Relaxed structures: Te

A uniaxial stress strained pure Te along [0001]. Positive strain is tensile. The atoms and the rest of the lattice relaxed, so that the only stress is the imposed one.

Te (P3121), -1% uniaxial strain along [0001], relaxed in HSE06 (our DFT code):
{"group": "P3_121", "cell": {"a": 4.704, "c": 5.747}, "sites": [["Te", "3a", 0, 0.2488, "2/3"]]}

Te (P3121), -1% uniaxial strain along [0001], relaxed in PBEsol (VASP) (doubtful: it relaxed to a cell whose proportions differ from the given one's by over 8%):
{"group": "P3_121", "cell": {"a": 4.341, "c": 5.894}, "sites": [["Te", "3a", 0, 0.2851, "2/3"]]}

Te (P3121), -1% uniaxial strain along [0001], relaxed in r2SCAN (our DFT code):
{"group": "P3_121", "cell": {"a": 4.656, "c": 5.844}, "sites": [["Te", "3a", 0, 0.253, "2/3"]]}

Te (P3121), -1% uniaxial strain along [0001], relaxed in PBEsol+D3 (GPAW) (doubtful: it relaxed to a cell whose proportions differ from the given one's by over 8%):
{"group": "P3_121", "cell": {"a": 4.284, "c": 5.841}, "sites": [["Te", "3a", 0, 0.2894, "2/3"]]}

Te (P3121), -1% uniaxial strain along [0001], relaxed in PBEsol+D3(BJ) (SIESTA) (doubtful: it relaxed to a cell whose proportions differ from the given one's by over 8%):
{"group": "P3_121", "cell": {"a": 4.26, "c": 5.906}, "sites": [["Te", "3a", 0, 0.2999, "2/3"]]}

Te (P3121), -0.5% uniaxial strain along [0001], relaxed in HSE06 (our DFT code):
{"group": "P3_121", "cell": {"a": 4.686, "c": 5.776}, "sites": [["Te", "3a", 0, 0.249, "2/3"]]}

Te (P3121), -0.5% uniaxial strain along [0001], relaxed in PBEsol (VASP) (doubtful: it relaxed to a cell whose proportions differ from the given one's by over 8%):
{"group": "P3_121", "cell": {"a": 4.33, "c": 5.924}, "sites": [["Te", "3a", 0, 0.2848, "2/3"]]}

Te (P3121), -0.5% uniaxial strain along [0001], relaxed in r2SCAN (our DFT code):
{"group": "P3_121", "cell": {"a": 4.64, "c": 5.874}, "sites": [["Te", "3a", 0, 0.2531, "2/3"]]}

Te (P3121), -0.5% uniaxial strain along [0001], relaxed in PBEsol+D3 (GPAW) (doubtful: it relaxed to a cell whose proportions differ from the given one's by over 8%):
{"group": "P3_121", "cell": {"a": 4.272, "c": 5.871}, "sites": [["Te", "3a", 0, 0.2895, "2/3"]]}

Te (P3121), -0.5% uniaxial strain along [0001], relaxed in PBEsol+D3(BJ) (SIESTA) (doubtful: it relaxed to a cell whose proportions differ from the given one's by over 8%):
{"group": "P3_121", "cell": {"a": 4.25, "c": 5.936}, "sites": [["Te", "3a", 0, 0.2997, "2/3"]]}

Te (P3121), +0.5% uniaxial strain along [0001], relaxed in HSE06 (our DFT code):
{"group": "P3_121", "cell": {"a": 4.651, "c": 5.834}, "sites": [["Te", "3a", 0, 0.2495, "2/3"]]}

Te (P3121), +0.5% uniaxial strain along [0001], relaxed in PBEsol (VASP) (doubtful: it relaxed to a cell whose proportions differ from the given one's by over 8%):
{"group": "P3_121", "cell": {"a": 4.309, "c": 5.984}, "sites": [["Te", "3a", 0, 0.2842, "2/3"]]}

Te (P3121), +0.5% uniaxial strain along [0001], relaxed in r2SCAN (our DFT code):
{"group": "P3_121", "cell": {"a": 4.61, "c": 5.933}, "sites": [["Te", "3a", 0, 0.2533, "2/3"]]}

Te (P3121), +0.5% uniaxial strain along [0001], relaxed in PBEsol+D3 (GPAW) (doubtful: it relaxed to a cell whose proportions differ from the given one's by over 8%):
{"group": "P3_121", "cell": {"a": 4.25, "c": 5.93}, "sites": [["Te", "3a", 0, 0.2891, "2/3"]]}

Te (P3121), +0.5% uniaxial strain along [0001], relaxed in PBEsol+D3(BJ) (SIESTA) (doubtful: it relaxed to a cell whose proportions differ from the given one's by over 8%):
{"group": "P3_121", "cell": {"a": 4.227, "c": 5.996}, "sites": [["Te", "3a", 0, 0.2988, "2/3"]]}

Te (P3121), +1% uniaxial strain along [0001], relaxed in HSE06 (our DFT code):
{"group": "P3_121", "cell": {"a": 4.634, "c": 5.863}, "sites": [["Te", "3a", 0, 0.2497, "2/3"]]}

Te (P3121), +1% uniaxial strain along [0001], relaxed in PBEsol (VASP) (doubtful: it relaxed to a cell whose proportions differ from the given one's by over 8%):
{"group": "P3_121", "cell": {"a": 4.298, "c": 6.013}, "sites": [["Te", "3a", 0, 0.2839, "2/3"]]}

Te (P3121), +1% uniaxial strain along [0001], relaxed in r2SCAN (our DFT code):
{"group": "P3_121", "cell": {"a": 4.596, "c": 5.962}, "sites": [["Te", "3a", 0, 0.2533, "2/3"]]}

Te (P3121), +1% uniaxial strain along [0001], relaxed in PBEsol+D3 (GPAW) (doubtful: it relaxed to a cell whose proportions differ from the given one's by over 8%):
{"group": "P3_121", "cell": {"a": 4.242, "c": 5.959}, "sites": [["Te", "3a", 0, 0.2888, "2/3"]]}

Te (P3121), +1% uniaxial strain along [0001], relaxed in PBEsol+D3(BJ) (SIESTA) (doubtful: it relaxed to a cell whose proportions differ from the given one's by over 8%):
{"group": "P3_121", "cell": {"a": 4.217, "c": 6.026}, "sites": [["Te", "3a", 0, 0.2987, "2/3"]]}

Te (P3121), +1% uniaxial strain along [0001], other dimensions held, relaxed in HSE06 (our DFT code) (doubtful):
{"group": "P3_121", "cell": {"a": 4.664, "c": 5.863}, "sites": [["Te", "3a", 0, 0.2477, "2/3"]]}

Te (P3121), +1% uniaxial strain along [0001], other dimensions held, relaxed in PBEsol (VASP) (doubtful: it relaxed to a cell whose proportions differ from the given one's by over 8%):
{"group": "P3_121", "cell": {"a": 4.319, "c": 6.013}, "sites": [["Te", "3a", 0, 0.2822, "2/3"]]}

Te (P3121), +1% uniaxial strain along [0001], other dimensions held, relaxed in r2SCAN (our DFT code):
{"group": "P3_121", "cell": {"a": 4.625, "c": 5.962}, "sites": [["Te", "3a", 0, 0.2512, "2/3"]]}

Te (P3121), +1% uniaxial strain along [0001], other dimensions held, relaxed in PBEsol+D3 (GPAW) (doubtful: it relaxed to a cell whose proportions differ from the given one's by over 8%):
{"group": "P3_121", "cell": {"a": 4.264, "c": 5.959}, "sites": [["Te", "3a", 0, 0.2866, "2/3"]]}

Te (P3121), +1% uniaxial strain along [0001], other dimensions held, relaxed in PBEsol+D3(BJ) (SIESTA) (doubtful: it relaxed to a cell whose proportions differ from the given one's by over 8%):
{"group": "P3_121", "cell": {"a": 4.236, "c": 6.026}, "sites": [["Te", "3a", 0, 0.2982, "2/3"]]}
